Relaxed structures: Ag2HgBr2I2

Biaxial strain was applied to Ag2HgBr2I2 in the (010) plane. Positive strain is tensile. Indices refer to the conventional cell of the ordered crystal (P1). On the tetragonal axes of the simpler crystal in which Br and I aren't told apart, (010) is of the type {101}. The atoms and the rest of the lattice relaxed, so that the only stress is the imposed one.

Ag2HgBr2I2 (P1), relaxed in r2SCAN (our DFT code):
7
Lattice="2.3524 -5.5823 0.002 2.5038 1.0784 5.7484 -7.6534 -0.0426 -0.015" pbc="T T T"
Ag -0.027 -0.046 0.03
I -4.975 -0.352 0.806
I 0.869 -4.436 2.147
Hg -5.18 -2.3 2.805
Br -2.687 -2.875 3.638
Ag -1.319 -0.633 4.346
Br 1.234 -1.241 5.034

Ag2HgBr2I2 (P1), relaxed in AM05 (SIESTA):
7
Lattice="2.3754 -5.6301 0.0011 2.4794 1.068 5.7015 -7.6195 0.0028 -0.0056" pbc="T T T"
Ag -0.03 -0.021 0.007
I -4.956 -0.344 0.798
I 0.892 -4.476 2.126
Hg -5.152 -2.266 2.839
Br -2.643 -2.89 3.582
Ag -1.317 -0.639 4.306
Br 1.221 -1.253 5.025

Ag2HgBr2I2 (P1), -0.75% biaxial strain in the (010) plane, relaxed in r2SCAN (our DFT code):
7
Lattice="2.3351 -5.5384 -0.0026 2.5057 1.0835 5.822 -7.5944 -0.0412 -0.0414" pbc="T T T"
Ag -0.04 -0.042 0.042
I -4.927 -0.338 0.79
I 0.863 -4.397 2.169
Hg -5.121 -2.264 2.807
Br -2.644 -2.859 3.665
Ag -1.3 -0.61 4.39
Br 1.249 -1.231 5.081

Ag2HgBr2I2 (P1), -0.75% biaxial strain in the (010) plane, relaxed in PBEsol (our DFT code):
7
Lattice="2.3147 -5.4713 -0.003 2.4369 1.051 5.7175 -7.431 0.0002 -0.0287" pbc="T T T"
Ag -0.031 -0.035 0.065
I -4.802 -0.297 0.768
I 0.826 -4.357 2.111
Hg -4.999 -2.206 2.777
Br -2.547 -2.829 3.613
Ag -1.285 -0.576 4.301
Br 1.208 -1.221 5.008

Ag2HgBr2I2 (P1), -0.75% biaxial strain in the (010) plane, relaxed in AM05 (SIESTA):
7
Lattice="2.3572 -5.5883 -0.0002 2.4846 1.0718 5.766 -7.5594 0.0036 -0.0369" pbc="T T T"
Ag -0.04 -0.016 0.013
I -4.906 -0.328 0.779
I 0.885 -4.439 2.147
Hg -5.096 -2.233 2.832
Br -2.598 -2.874 3.597
Ag -1.29 -0.623 4.342
Br 1.239 -1.248 5.072

Ag2HgBr2I2 (P1), +0.75% biaxial strain in the (010) plane, relaxed in r2SCAN (our DFT code):
7
Lattice="2.3702 -5.6222 0.0054 2.5006 1.0733 5.6793 -7.7106 -0.0426 0.0136" pbc="T T T"
Ag -0.014 -0.051 0.02
I -5.023 -0.365 0.824
I 0.875 -4.471 2.126
Hg -5.234 -2.333 2.807
Br -2.729 -2.889 3.617
Ag -1.34 -0.651 4.307
Br 1.218 -1.249 4.988

Ag2HgBr2I2 (P1), +0.75% biaxial strain in the (010) plane, relaxed in PBEsol (our DFT code):
7
Lattice="2.3495 -5.554 0.0015 2.428 1.0428 5.5841 -7.5448 -0.0006 0.0312" pbc="T T T"
Ag -0.009 -0.035 0.044
I -4.897 -0.328 0.806
I 0.842 -4.434 2.072
Hg -5.114 -2.269 2.789
Br -2.629 -2.862 3.567
Ag -1.331 -0.617 4.229
Br 1.176 -1.233 4.92

Ag2HgBr2I2 (P1), +0.75% biaxial strain in the (010) plane, relaxed in AM05 (SIESTA):
7
Lattice="2.3927 -5.6728 0.004 2.4737 1.063 5.6381 -7.6751 0.0028 0.0258" pbc="T T T"
Ag -0.018 -0.023 0
I -5.001 -0.362 0.816
I 0.901 -4.515 2.109
Hg -5.208 -2.296 2.847
Br -2.687 -2.908 3.568
Ag -1.341 -0.66 4.271
Br 1.205 -1.259 4.982

Ag2HgBr2I2 (P1), +1.5% biaxial strain in the (010) plane, relaxed in r2SCAN (our DFT code):
7
Lattice="2.3879 -5.664 0.0089 2.4948 1.0676 5.6078 -7.7679 -0.0429 0.046" pbc="T T T"
Ag -0.003 -0.055 0.009
I -5.07 -0.379 0.844
I 0.882 -4.51 2.106
Hg -5.292 -2.366 2.81
Br -2.773 -2.905 3.598
Ag -1.363 -0.672 4.269
Br 1.2 -1.258 4.94

Ag2HgBr2I2 (P1), +1.5% biaxial strain in the (010) plane, relaxed in PBEsol (our DFT code):
7
Lattice="2.367 -5.5954 0.0038 2.4214 1.0379 5.5197 -7.601 -0.0006 0.0648" pbc="T T T"
Ag 0.001 -0.037 0.036
I -4.943 -0.344 0.827
I 0.85 -4.472 2.054
Hg -5.17 -2.299 2.798
Br -2.673 -2.878 3.554
Ag -1.356 -0.637 4.196
Br 1.159 -1.238 4.874

Ag2HgBr2I2 (P1), +1.5% biaxial strain in the (010) plane, relaxed in AM05 (SIESTA):
7
Lattice="2.4106 -5.7151 0.0069 2.4682 1.0579 5.5749 -7.7322 0.0029 0.0582" pbc="T T T"
I -5.05 -0.381 0.836
I 0.91 -4.554 2.091
Hg -5.262 -2.329 2.858
Br -2.731 -2.925 3.556
Ag -1.366 -0.677 4.237
Br 1.188 -1.264 4.937
Ag 2.46 1.033 5.566

Ag2HgBr2I2 (P1), +1.5% biaxial strain in the (010) plane, other dimensions held, relaxed in r2SCAN (our DFT code):
7
Lattice="2.3879 -5.664 0.001 2.5399 1.0946 5.75 -7.768 -0.043 -0.0137" pbc="T T T"
Ag -0.006 -0.058 0.026
I -5.066 -0.4 0.804
I 0.922 -4.503 2.149
Hg -5.26 -2.349 2.821
Br -2.759 -2.885 3.671
Ag -1.341 -0.649 4.34
Br 1.241 -1.212 5.003

Ag2HgBr2I2 (P1), +1.5% biaxial strain in the (010) plane, other dimensions held, relaxed in PBEsol (our DFT code):
7
Lattice="2.367 -5.5954 -0.0002 2.4697 1.0623 5.6482 -7.601 -0.0006 -0.0002" pbc="T T T"
Ag 0 -0.042 0.046
I -4.941 -0.361 0.782
I 0.891 -4.468 2.095
Hg -5.14 -2.285 2.795
Br -2.658 -2.855 3.615
Ag -1.327 -0.617 4.258
Br 1.201 -1.198 4.933

Ag2HgBr2I2 (P1), +1.5% biaxial strain in the (010) plane, other dimensions held, relaxed in AM05 (SIESTA):
7
Lattice="2.4106 -5.7151 0.0016 2.5159 1.0835 5.7019 -7.7322 0.0029 -0.0055" pbc="T T T"
Ag -0.009 -0.03 0.002
I -5.047 -0.395 0.794
I 0.952 -4.549 2.13
Hg -5.234 -2.313 2.852
Br -2.715 -2.901 3.614
Ag -1.338 -0.656 4.3
Br 1.229 -1.226 4.994
